Relaxed structures: CaGe2O5

In CaGe2O5, one Ge atom in 8 (6-fold site) was replaced by Te or Au. All runs used one cell of 32 atoms, in which the atoms and the lattice relaxed.

CaGe2O5 (Pbam), relaxed in r2SCAN+D3(BJ)-ATM:
{"group": "Pbam", "cell": {"a": 7.287, "b": 8.282, "c": 5.712}, "sites": [["Ca", "4g", 0.1345, 0.3337, 0], ["Ge", "4e", 0, 0, 0.2465], ["Ge", "4h", 0.1085, 0.646, 0.5], ["O", "4f", 0, 0.5, 0.2916], ["O", "4g", 0.1579, 0.0553, 0], ["O", "4h", 0.1565, 0.0721, 0.5], ["O", "8i", 0.1062, 0.7927, 0.26]]}

Te substituting for Ge (6-fold site) in CaGe2O5 (Pbam), 1 in 8, relaxed in HSE06:
32
Lattice="0 0 5.7981 7.5653 0.0787 0 0.0892 8.3493 0" pbc="T T T"
O 4.987 3.8 0.034
O 2.668 4.628 0.034
Te 0 0 1.381
O 6.677 1.979 1.388
O 0.977 6.449 1.388
Ge 3.827 4.214 1.467
O 3.122 2.476 1.557
O 4.533 5.952 1.557
O 0.045 4.175 1.716
O 3.783 0.039 1.766
Ge 6.734 3.077 2.868
O 5.026 3.709 2.93
O 2.629 4.719 2.93
Ge 0.921 5.351 2.868
Ge 3.049 1.284 2.973
Ge 4.606 7.144 2.973
O 1.314 0.945 3.093
O 6.34 7.483 3.093
O 6.676 1.735 4.137
O 0.045 4.175 4.097
O 0.978 6.693 4.137
Ge 0 0 4.219
O 3.783 0.039 4.161
O 3.174 2.495 4.348
O 4.481 5.933 4.348
Ge 3.827 4.214 4.408
O 1.148 0.493 5.686
O 6.507 7.935 5.686
Ca 4.806 1.464 5.795
Ca 1.156 2.859 5.766
Ca 6.498 5.569 5.766
Ca 2.848 6.964 5.795

Te substituting for Ge (6-fold site) in CaGe2O5 (Pbam), 1 in 8, relaxed in PBEsol:
32
Lattice="0 0 5.8249 7.5068 0.0617 0 0.0693 8.3768 0" pbc="T T T"
O 4.963 3.796 0.03
O 2.613 4.642 0.03
Te 0 0 1.401
O 6.592 1.972 1.403
O 0.984 6.467 1.403
O 3.067 2.47 1.537
Ge 3.788 4.219 1.466
O 4.51 5.968 1.537
O 0.035 4.188 1.723
O 3.753 0.031 1.751
Ge 6.68 3.063 2.896
O 4.965 3.702 2.946
O 2.611 4.737 2.946
Ge 0.897 5.375 2.896
Ge 3.026 1.286 2.975
Ge 4.55 7.153 2.975
O 1.267 0.944 3.073
O 6.309 7.494 3.073
O 0.035 4.188 4.138
O 3.753 0.031 4.174
O 6.607 1.737 4.198
O 0.969 6.701 4.198
Ge 0 0 4.27
O 3.113 2.486 4.381
Ge 3.788 4.219 4.428
O 4.463 5.952 4.381
O 1.18 0.503 5.689
O 6.396 7.936 5.689
Ca 4.753 1.46 5.819
Ca 1.115 2.856 5.801
Ca 6.461 5.583 5.801
Ca 2.823 6.979 5.819

Te substituting for Ge (6-fold site) in CaGe2O5 (Pbam), 1 in 8, relaxed in r2SCAN:
32
Lattice="0 0 5.8124 7.5179 0.0717 0 0.0806 8.3722 0" pbc="T T T"
O 4.965 3.805 0.032
O 2.634 4.639 0.032
Te 0 0 1.384
O 6.62 1.982 1.396
O 0.979 6.462 1.396
Ge 3.799 4.222 1.467
O 3.086 2.478 1.551
O 4.513 5.966 1.551
O 0.04 4.186 1.722
O 3.759 0.036 1.76
Ge 6.691 3.075 2.882
O 4.986 3.714 2.937
O 2.612 4.73 2.937
Ge 0.907 5.369 2.882
Ge 3.033 1.289 2.976
Ge 4.565 7.155 2.976
O 1.292 0.952 3.098
O 6.306 7.491 3.098
O 0.04 4.186 4.117
Ge 0 0 4.238
O 3.759 0.036 4.167
O 6.62 1.737 4.162
O 0.979 6.706 4.162
O 3.138 2.498 4.361
Ge 3.799 4.222 4.419
O 4.46 5.946 4.361
O 1.161 0.495 5.687
O 6.437 7.949 5.687
Ca 4.763 1.464 5.809
Ca 1.125 2.858 5.783
Ca 6.473 5.586 5.783
Ca 2.835 6.98 5.809

Te substituting for Ge (6-fold site) in CaGe2O5 (Pbam), 1 in 8, relaxed in r2SCAN+D3(BJ)-ATM:
32
Lattice="0 0 5.8013 7.487 0.0729 0 0.0817 8.3589 0" pbc="T T T"
O 4.95 3.798 0.031
O 2.619 4.634 0.031
Te 0 0 1.383
O 6.592 1.981 1.39
O 0.977 6.451 1.39
O 3.069 2.475 1.546
Ge 3.784 4.216 1.462
O 4.5 5.957 1.546
O 0.041 4.179 1.718
O 3.743 0.036 1.755
Ge 6.666 3.069 2.877
O 4.965 3.708 2.931
O 2.604 4.724 2.931
Ge 0.903 5.363 2.877
Ge 3.022 1.29 2.97
Ge 4.547 7.142 2.97
O 1.282 0.961 3.094
O 6.287 7.471 3.094
O 0.041 4.179 4.111
Ge 0 0 4.231
O 3.743 0.036 4.159
O 6.584 1.734 4.156
O 0.985 6.698 4.156
O 3.122 2.495 4.354
Ge 3.784 4.216 4.41
O 4.446 5.937 4.354
O 1.161 0.496 5.677
O 6.408 7.936 5.677
Ca 4.74 1.461 5.798
Ca 1.116 2.852 5.774
Ca 6.453 5.58 5.774
Ca 2.829 6.971 5.798

Au substituting for Ge (6-fold site) in CaGe2O5 (Pbam), 1 in 8, spin-polarized, relaxed in HSE06:
32
Lattice="0.0382 0.0203 5.8194 7.396 0.0212 0.0483 0.024 8.3016 0.0292" pbc="T T T"
Ca 4.696 1.4 0.042
Ca 1.036 2.788 0.038
Ca 2.703 6.934 0.044
O 4.859 3.737 0.068
O 2.565 4.612 0.07
Ca 6.385 5.532 0.068
O 6.543 1.823 1.525
Ge 3.721 4.176 1.502
O 0.812 6.467 1.487
Au 7.369 8.293 1.541
O 2.982 2.451 1.599
O 4.475 5.903 1.591
O 0.048 4.124 1.769
O 3.692 8.314 1.803
Ge 2.942 1.26 2.998
Ge 6.595 2.985 2.989
O 4.893 3.632 2.974
O 2.568 4.741 2.968
Ge 0.853 5.336 2.962
Ge 4.486 7.111 2.982
O 6.231 7.67 3.044
O 1.222 0.803 3.11
O 3.728 0.038 4.158
O 7.422 4.189 4.202
O 6.566 1.754 4.312
O 0.868 6.625 4.257
Ge 7.414 0.055 4.39
O 3.026 2.476 4.384
O 4.455 5.904 4.358
Ge 3.746 4.186 4.455
O 6.178 7.82 5.646
O 1.145 0.489 5.766

Au substituting for Ge (6-fold site) in CaGe2O5 (Pbam), 1 in 8, spin-polarized, relaxed in PBEsol:
32
Lattice="0.0327 0.0181 5.8334 7.365 0.0232 0.0417 0.0261 8.3237 0.0259" pbc="T T T"
Ca 4.663 1.403 0.04
Ca 1.016 2.792 0.039
Ca 2.707 6.948 0.038
O 4.864 3.74 0.063
O 2.534 4.628 0.064
Ca 6.37 5.558 0.062
O 6.507 1.839 1.505
Ge 3.707 4.185 1.495
O 0.83 6.476 1.468
Au 7.351 8.319 1.534
O 2.952 2.452 1.573
O 4.469 5.924 1.565
O 0.044 4.14 1.759
O 3.673 8.335 1.786
Ge 2.932 1.27 2.995
Ge 6.576 2.983 2.993
O 4.863 3.63 2.974
O 2.567 4.761 2.972
Ge 0.842 5.36 2.969
Ge 4.458 7.119 2.982
O 6.219 7.663 3.046
O 1.184 0.846 3.105
O 3.7 0.032 4.173
O 7.392 4.199 4.218
O 6.507 1.761 4.342
O 0.889 6.643 4.285
Ge 7.368 0.054 4.405
O 2.995 2.472 4.409
O 4.453 5.922 4.384
Ge 3.728 4.194 4.462
O 6.13 7.835 5.659
O 1.167 0.499 5.769

Au substituting for Ge (6-fold site) in CaGe2O5 (Pbam), 1 in 8, spin-polarized, relaxed in r2SCAN:
32
Lattice="0.0352 0.0192 5.8287 7.3609 0.0207 0.0448 0.0232 8.3252 0.0276" pbc="T T T"
Ca 4.659 1.403 0.041
Ca 1.013 2.793 0.038
Ca 2.705 6.95 0.041
O 4.848 3.745 0.067
O 2.54 4.624 0.067
Ca 6.367 5.554 0.066
O 6.501 1.84 1.52
Ge 3.702 4.185 1.5
O 0.83 6.477 1.483
Au 7.341 8.317 1.536
O 2.957 2.456 1.592
O 4.459 5.92 1.584
O 0.043 4.141 1.769
O 3.671 8.336 1.797
Ge 2.932 1.267 2.998
Ge 6.565 2.99 2.994
O 4.865 3.641 2.976
O 2.557 4.751 2.972
Ge 0.845 5.355 2.969
Ge 4.455 7.123 2.983
O 6.202 7.679 3.05
O 1.206 0.818 3.113
O 3.705 0.035 4.165
O 7.386 4.198 4.212
O 6.518 1.759 4.323
O 0.874 6.643 4.269
Ge 7.37 0.052 4.396
O 3.002 2.479 4.393
O 4.44 5.919 4.368
Ge 3.725 4.195 4.461
O 6.132 7.84 5.647
O 1.159 0.495 5.759

Au substituting for Ge (6-fold site) in CaGe2O5 (Pbam), 1 in 8, spin-polarized, relaxed in r2SCAN+D3(BJ)-ATM:
32
Lattice="0.0334 0.019 5.8189 7.3312 0.021 0.0426 0.0235 8.3113 0.0272" pbc="T T T"
Ca 4.634 1.4 0.04
Ca 1.003 2.788 0.037
Ca 2.701 6.939 0.039
O 4.833 3.737 0.065
O 2.526 4.618 0.065
Ca 6.347 5.545 0.064
O 6.471 1.835 1.516
Ge 3.687 4.178 1.495
O 0.832 6.467 1.48
Au 7.314 8.304 1.53
O 2.939 2.453 1.586
O 4.444 5.91 1.578
O 0.042 4.135 1.765
O 3.655 8.322 1.791
Ge 2.919 1.267 2.991
Ge 6.54 2.983 2.988
O 4.843 3.633 2.969
O 2.548 4.745 2.966
Ge 0.84 5.348 2.964
Ge 4.435 7.11 2.977
O 6.178 7.664 3.043
O 1.195 0.822 3.107
O 3.687 0.034 4.157
O 7.356 4.192 4.203
O 6.485 1.756 4.318
O 0.875 6.633 4.263
Ge 7.338 0.053 4.388
O 2.984 2.475 4.386
O 4.427 5.908 4.361
Ge 3.709 4.188 4.452
O 6.102 7.825 5.638
O 1.16 0.496 5.747
